Relaxed structures: Ba3SrTa2O9

One point defect at a time was put into Ba3SrTa2O9: Sr-on-Ba antisite (12-fold site); Ba vacancy (6-fold site). The perfect cell has 30 atoms. Its lattice was held, and the atoms relaxed.

A neutral Sr-on-Ba antisite (12-fold site) in Ba3SrTa2O9 (P63/m), 30-atom cell, relaxed in r2SCAN (VASP):
{"group": "P-6", "cell": {"a": 6.089, "c": 15.503}, "sites": [["Ba", "1b", 0, 0, 0.5], ["Ba", "2h", "1/3", "2/3", 0.1291], ["Ba", "2i", "2/3", "1/3", 0.3702], ["O", "3j", 0.4542, 0.0492, 0], ["O", "3k", 0.0449, 0.5695, 0.5], ["O", "6l", 0.1139, 0.3545, 0.3485], ["O", "6l", 0.3543, 0.2456, 0.1499], ["Sr", "1a", 0, 0, 0], ["Sr", "2g", 0, 0, 0.2489], ["Ta", "2h", "1/3", "2/3", 0.4043], ["Ta", "2i", "2/3", "1/3", 0.095]]}

A neutral Sr-on-Ba antisite (12-fold site) in Ba3SrTa2O9 (P63/m), 30-atom cell, relaxed in PBEsol (VASP):
{"group": "P-6", "cell": {"a": 6.035, "c": 15.488}, "sites": [["Ba", "1b", 0, 0, 0.5], ["Ba", "2h", "1/3", "2/3", 0.1262], ["Ba", "2i", "2/3", "1/3", 0.373], ["O", "3j", 0.4518, 0.047, 0], ["O", "3k", 0.043, 0.5713, 0.5], ["O", "6l", 0.1084, 0.3519, 0.3494], ["O", "6l", 0.3516, 0.2474, 0.1492], ["Sr", "1a", 0, 0, 0], ["Sr", "2g", 0, 0, 0.2491], ["Ta", "2h", "1/3", "2/3", 0.4047], ["Ta", "2i", "2/3", "1/3", 0.0948]]}

A neutral Ba vacancy (6-fold site) in Ba3SrTa2O9 (P63/m), 30-atom cell, spin-polarized, relaxed in r2SCAN (VASP):
29
Lattice="6.0886 0 0 -3.0443 5.2729 0 0 0 15.503" pbc="T T T"
Sr 0 0 0.003
O 4.392 0.743 1.582
O 1.491 1.098 1.582
O 3.25 3.432 1.582
Ta 3.044 1.758 2.385
Ba 0 0 3.615
O 2.761 0.315 3.964
O 4.435 2.234 3.964
O 1.937 2.724 3.964
Ta 3.044 1.758 5.479
Ba 0 3.515 5.794
O 4.225 0.543 6.31
O 1.402 1.342 6.31
O 3.506 3.388 6.31
Sr 0 0 7.754
O -0.394 1.867 9.271
O 1.625 3.998 9.271
O -1.231 4.681 9.271
Ba 3.044 1.758 9.563
Ta 0 3.515 10.115
Ba 0 0 11.635
O 1.174 2.516 11.592
O -1.453 2.998 11.592
O 0.279 5.032 11.592
Ta 0 3.515 13.097
Ba 3.044 1.758 13.678
O -0.369 1.835 13.879
O 1.64 4.036 13.879
O -1.271 4.675 13.879

A neutral Ba vacancy (6-fold site) in Ba3SrTa2O9 (P63/m), 30-atom cell, spin-polarized, relaxed in PBEsol (VASP):
29
Lattice="6.0355 0 0 -3.0177 5.2269 0 0 0 15.4882" pbc="T T T"
Sr 0 0 0
O 4.37 0.726 1.601
O 1.461 1.08 1.601
O 3.222 3.422 1.601
Ta 3.018 1.742 2.408
Ba 0 0 3.611
O 2.71 0.307 3.961
O 4.414 2.193 3.961
O 1.929 2.726 3.961
Ta 3.018 1.742 5.473
Ba 0 3.485 5.693
O 4.175 0.504 6.304
O 1.366 1.36 6.304
O 3.512 3.364 6.304
Sr 0 0 7.74
O -0.41 1.833 9.284
O 1.636 3.955 9.284
O -1.225 4.666 9.284
Ba 3.018 1.742 9.573
Ta 0 3.485 10.114
Ba 0 0 11.615
O 1.163 2.471 11.587
O -1.459 2.984 11.587
O 0.296 4.998 11.587
Ta 0 3.485 13.079
Ba 3.018 1.742 13.593
O -0.394 1.809 13.863
O 1.648 3.981 13.863
O -1.254 4.664 13.863
